Trigonal Mo3VS5Se3 from first principles

The starting structure is that of MoS2 (P6_3/mmc), with 1/4 of the Mo replaced by V and 3/8 of the S replaced by Se in one ordered arrangement.

The geometry is from PBE+D3(BJ) (GPAW, 550 eV cutoff) under symmetry constraints. Single-point runs followed with r2SCAN+rVV10 (VASP).

Computing times, on virtual CPUs of a shared server
Method | k-points | One run
PBE+D3(BJ) (GPAW) | 12×12×2 | 6.2 min on 8 CPUs
r2SCAN+rVV10 (VASP) | 12×12×2 | not given
One run is the wall time to compute the 12-atom cell from scratch, at fixed geometry with those k-points, plus any analysis of its bands, orbitals and charges, which differs between methods.

The density of states is a broadened average over interpolated bands, and can be 20% or more from the value at the Fermi level itself. The formation energy's elemental references include the S8 molecule. The spins were started parallel, and another order may lie lower.

Property | Method and value
Formation energy (eV/atom) | PBE+D3(BJ) gives −0.887
Spin moment per atom (μB) | PBE+D3(BJ) gives 0.07, r2SCAN+rVV10 gives 0.08
Volume per atom (Å³) | PBE+D3(BJ) gives 17.98
Density of states within 0.4 eV of E_F (states/eV per atom) | PBE+D3(BJ) gives 0.15, r2SCAN+rVV10 gives 0.09

It has no band gap in PBE+D3(BJ), and the states at the Fermi level are mainly V d.

The crystal is trigonal (P3m1). Its primitive cell in fractional coordinates:
a, b, c = 3.196, 3.196, 24.384 Å; α, β, γ = 90°, 90°, 120°
S 0 0 0.3139
S 0 0 0.4411
S 0.6667 0.3333 0.0595
S 0 0 0.9429
S 0.6667 0.3333 0.5583
V 0 0 0.6169
Se 0.6667 0.3333 0.1928
Se 0 0 0.8096
Se 0.6667 0.3333 0.6851
Mo 0 0 0.1223
Mo 0.6667 0.3333 0.3775
Mo 0.6667 0.3333 0.8801